Computed properties of Tl2Cu2SnSe4 (C2/m)

This crystal was modelled from Tl2Cu2HfSe4 (C2/m) by replacing Hf by Sn.

Method
The geometry is from r2SCAN (VASP, 500 eV cutoff) under symmetry constraints. Single-point runs followed with the hybrid HSE06 (VASP). Values from PBEsol (VASP) and the machine-learned potential SevenNet-0 follow a separate relaxation.

Computing times, on virtual CPUs of a shared Intel Xeon server
Method | k-points | One run
r2SCAN (VASP) | 8×8×4 | not given
r2SCAN (GPAW) | 8×8×4 | 15 min on 8 CPUs
PBEsol (VASP) | 8×8×4 | not given
mBEEF (VASP) | 8×8×4 | not given
HSE06 (VASP) | 8×8×4 | not given
SevenNet-0 | n/a | under 1 s on 1 CPU
One run is the wall time to compute the 9-atom cell from scratch, at fixed geometry with those k-points, plus any analysis of its bands, orbitals and charges, which differs between methods. HSE06 (VASP) takes its exact exchange from every second k-point along each axis.

HSE06 tends to make a metal's bands too wide and its moments too large, so a GGA is often nearer to measurement. The density of states is a broadened average over interpolated bands, and can be 20% or more from the value at the Fermi level itself.

Properties
Property | r2SCAN | HSE06 | PBEsol | SevenNet-0
Formation energy (eV/atom) | −0.396 | n/a | −0.316 | −0.333
Volume per atom (Å³) | 24.21 | n/a | 23.16 | 24.81
Bulk modulus (GPa) | n/a | n/a | n/a | 23
Density of states at E_F (states/eV per atom) | 0.24 | 0.10 | 0.29 | n/a

It has no band gap in r2SCAN, and the states at the Fermi level are mainly Se p and Cu d. It has none in HSE06 either.

Stability
At 0 K, SevenNet-0 finds no imaginary vibration in a supercell of 18 atoms.

Structure
{"space_group": "C2/m (No. 12)", "abc_angstrom": [15.011, 3.995, 7.813], "angles": [90, 111.53, 90], "sites": [["Cu", "4i", 0.3022, 0, 0.0019], ["Se", "4i", 0.197, 0, 0.1833], ["Se", "4i", 0.4718, 0, 0.2219], ["Sn", "2a", 0, 0, 0], ["Tl", "4i", 0.133, 0, 0.5574]]}